Relaxed structures: CaGeP2O8

One point defect at a time was put into CaGeP2O8: Ca vacancy; P interstitial. The perfect cell has 48 atoms. Its lattice was held, and the atoms relaxed.

CaGeP2O8 (C2/c), relaxed in r2SCAN:
{"group": "C2/c", "cell": {"a": 15.698, "b": 5.084, "c": 7.782, "beta": 116.93}, "sites": [["Ca", "4e", 0, 0.3301, 0.25], ["Ge", "4d", 0.25, 0.25, 0.5], ["O", "8f", 0.0444, 0.2776, 0.5923], ["O", "8f", 0.1432, 0.0295, 0.3577], ["O", "8f", 0.1611, 0.4659, 0.9025], ["O", "8f", 0.2258, 0.229, 0.7067], ["P", "8f", 0.1423, 0.2364, 0.7559]]}

A neutral P interstitial in CaGeP2O8 (C2/c), 48-atom cell, spin-polarized, relaxed in r2SCAN:
49
Lattice="-7.8491 -2.5421 -0.003 -4.322 2.5421 -6.9393 3.5271 -5.0842 -6.9363" pbc="T T T"
P -3.861 -3.725 -12.223
O -5.363 -3.659 -11.987
O -7.631 -4.877 -11.498
O -2.941 -4.033 -11.064
Ge -6.469 -3.757 -10.568
O -5.253 -4.921 -9.765
O -2.26 -1.234 -9.661
O -5.442 -2.625 -9.537
O -7.575 -3.849 -9.114
P -5.699 -1.265 -8.864
O -3.162 -5.785 -8.796
Ca -3.48 -3.434 -8.739
P -1.146 -1.313 -8.628
Ca -3.457 0.691 -8.607
O -7.184 -1.112 -8.511
O 0.968 -3.856 -8.245
P 2.364 -4.527 -8.135
O -1.407 -2.656 -7.896
O -9.582 -0.095 -7.932
O -1.091 -5.301 -7.673
O -9.215 -2.657 -7.669
O -4.714 -1.215 -7.711
Ge -8.226 -1.162 -7.004
O -4.693 -6.705 -6.931
Ge -0.241 -3.78 -6.927
O -3.848 -4.029 -6.55
O -7.156 0.247 -6.354
O 0.709 -2.3 -6.197
O -3.828 0.888 -6.236
O -7.025 -2.333 -6.059
O 0.844 -4.87 -5.827
O -1.444 -3.727 -5.598
O -9.289 -1.078 -5.556
P -2.949 -3.748 -5.386
Ca -5.158 -0.857 -5.299
P -7.375 -3.634 -5.242
P -2.911 1.35 -5.143
Ca -5.267 -5.844 -5.006
O -3.301 -2.331 -4.863
O -0.989 -1.012 -4.852
O -3.217 -4.824 -4.277
O -6.402 -3.813 -4.096
O -3.014 0.375 -3.964
Ge -2.281 -1.371 -3.554
O -0.988 -2.822 -3.027
O -4.649 -1.348 -3.049
P -7.939 -1.17 -2.922
P -5.205 -1.241 -1.676
O -1.265 -0.936 -1.464

A neutral P interstitial in CaGeP2O8 (C2/c), 48-atom cell, spin-polarized, relaxed in PBEsol:
49
Lattice="-7.858 -2.5459 0.0053 -4.3196 2.5459 -6.9303 3.5384 -5.0919 -6.9356" pbc="T T T"
P -3.85 -3.731 -12.209
O -5.361 -3.655 -11.988
O -7.641 -4.869 -11.497
O -2.93 -4.06 -11.045
Ge -6.468 -3.755 -10.557
O -5.244 -4.922 -9.75
O -2.258 -1.231 -9.675
O -5.422 -2.642 -9.506
O -7.567 -3.854 -9.085
O -3.159 -5.811 -8.807
P -5.684 -1.268 -8.842
Ca -3.47 -3.466 -8.741
P -1.147 -1.313 -8.629
Ca -3.465 0.684 -8.586
O -7.184 -1.106 -8.516
P 2.359 -4.528 -8.161
O 0.963 -3.841 -8.248
O -1.421 -2.661 -7.891
O -9.592 -0.107 -7.928
O -9.236 -2.656 -7.654
O -4.706 -1.212 -7.673
O -1.097 -5.311 -7.644
Ge -8.225 -1.167 -6.994
O -4.688 -6.762 -6.936
Ge -0.238 -3.776 -6.909
O -3.834 -4.082 -6.568
O -7.142 0.254 -6.357
O 0.736 -2.301 -6.181
O -3.821 0.86 -6.209
O -7.013 -2.328 -6.039
O 0.869 -4.87 -5.812
O -1.435 -3.719 -5.566
O -9.28 -1.064 -5.53
P -2.956 -3.753 -5.389
Ca -5.164 -0.86 -5.294
P -7.381 -3.633 -5.212
P -2.9 1.352 -5.119
Ca -5.254 -5.85 -5.025
O -3.34 -2.333 -4.89
O -0.998 -1.005 -4.855
O -3.229 -4.825 -4.262
O -6.408 -3.805 -4.055
O -2.978 0.414 -3.901
Ge -2.29 -1.379 -3.514
O -0.95 -2.834 -3.019
O -4.609 -1.33 -3.041
P -7.955 -1.179 -2.955
P -5.204 -1.245 -1.67
O -1.31 -0.941 -1.524
